Relaxed structures: PbTe

The crystal structure of PbTe was changed from rocksalt to Pm-3m, zinc blende or NiAs type. The composition was held, and the atoms and the lattice relaxed within each structure's symmetry.

PbTe (Pm-3m), unstable to distortion according to a learned potential, relaxed in PBE (GPAW):
{"group": "Pm-3m", "cell": {"a": 3.985}, "sites": [["Pb", "1a", 0, 0, 0], ["Te", "1b", 0.5, 0.5, 0.5]]}

PbTe (F-43m), unstable to distortion according to a learned potential, relaxed in PBE (GPAW):
{"group": "F-43m", "cell": {"a": 7.32}, "sites": [["Pb", "4a", 0, 0, 0], ["Te", "4d", 0.25, 0.25, 0.75]]}

PbTe (P63/mmc), relaxed in PBE (GPAW):
{"group": "P6_3/mmc", "cell": {"a": 4.559, "c": 7.949}, "sites": [["Pb", "2a", 0, 0, 0], ["Te", "2c", "1/3", "2/3", 0.25]]}
